Relaxed structures: TiMo2Se6

Shear strain was applied to TiMo2Se6 between [1-100] and [11-20]. The strain is the decrease of the right angle between them, in hundredths of a radian. Only the atoms relaxed in the strained cells.

TiMo2Se6 (P3m1), relaxed in rev-vdW-DF2 (VASP):
{"group": "P3m1", "cell": {"a": 3.359, "c": 19.099}, "sites": [["Mo", "1a", 0, 0, 0.6659], ["Mo", "1c", "2/3", "1/3", 0.0003], ["Se", "1a", 0, 0, 0.2479], ["Se", "1a", 0, 0, 0.4203], ["Se", "1b", "1/3", "2/3", 0.0869], ["Se", "1b", "1/3", "2/3", 0.9136], ["Se", "1c", "2/3", "1/3", 0.5792], ["Se", "1c", "2/3", "1/3", 0.7525], ["Ti", "1b", "1/3", "2/3", 0.3344]]}

TiMo2Se6 (P3m1), +1.8% shear strain between [1-100] and [11-20], relaxed in r2SCAN+D3(BJ) (VASP):
9
Lattice="2.9248 1.7061 0 -2.8945 1.6537 0 0 0 19.1852" pbc="T T T"
Se -0.955 1.667 1.627
Se 0.031 3.357 4.781
Ti -0.954 1.683 6.414
Se 0.03 3.358 8.04
Se 0.985 1.687 11.152
Mo 0 0.005 12.791
Se 0.985 1.687 14.425
Se -0.955 1.666 17.54
Mo 0.985 1.69 19.175

TiMo2Se6 (P3m1), +1.8% shear strain between [1-100] and [11-20], relaxed in rev-vdW-DF2 (VASP):
9
Lattice="2.9245 1.7059 0 -2.8943 1.6536 0 0 0 19.0991" pbc="T T T"
Mo 0.985 1.691 0.007
Se -0.955 1.667 1.66
Se 0.031 3.355 4.734
Ti -0.954 1.684 6.386
Se 0.03 3.357 8.027
Se 0.985 1.686 11.062
Mo 0 0.005 12.718
Se 0.985 1.687 14.372
Se -0.955 1.666 17.45

TiMo2Se6 (P3m1), +3.6% shear strain between [1-100] and [11-20], relaxed in r2SCAN+D3(BJ) (VASP):
9
Lattice="2.9399 1.7323 0 -2.8794 1.6275 0 0 0 19.1852" pbc="T T T"
Se -0.939 1.656 1.626
Se 0.06 3.348 4.779
Ti -0.939 1.68 6.412
Se 0.061 3.355 8.038
Se 1 1.695 11.155
Mo -0.001 0.011 12.793
Se 1 1.697 14.427
Se -0.939 1.654 17.539
Mo 1 1.703 19.175

TiMo2Se6 (P3m1), +3.6% shear strain between [1-100] and [11-20], relaxed in rev-vdW-DF2 (VASP):
9
Lattice="2.9396 1.7321 0 -2.8792 1.6274 0 0 0 19.0991" pbc="T T T"
Mo 1 1.702 0.005
Se -0.939 1.654 1.659
Se 0.061 3.349 4.734
Ti -0.939 1.686 6.385
Se 0.061 3.355 8.027
Se 0.999 1.694 11.064
Mo -0.001 0.011 12.72
Se 0.999 1.695 14.374
Se -0.939 1.652 17.448

TiMo2Se6 (P3m1), +5.4% shear strain between [1-100] and [11-20], relaxed in r2SCAN+D3(BJ) (VASP):
9
Lattice="2.955 1.7584 0 -2.8643 1.6013 0 0 0 19.1852" pbc="T T T"
Se -0.924 1.648 1.628
Se 0.093 3.337 4.78
Ti -0.924 1.674 6.412
Se 0.09 3.347 8.038
Se 1.015 1.704 11.153
Mo -0.001 0.018 12.791
Se 1.015 1.706 14.425
Se -0.925 1.646 17.542
Mo 1.014 1.719 19.177

TiMo2Se6 (P3m1), +5.4% shear strain between [1-100] and [11-20], relaxed in rev-vdW-DF2 (VASP):
9
Lattice="2.9548 1.7583 0 -2.864 1.6012 0 0 0 19.0991" pbc="T T T"
Mo 1.015 1.714 0.003
Se -0.923 1.642 1.656
Se 0.093 3.341 4.733
Ti -0.924 1.687 6.386
Se 0.091 3.35 8.028
Se 1.014 1.702 11.066
Mo -0.002 0.018 12.722
Se 1.014 1.704 14.375
Se -0.924 1.639 17.447
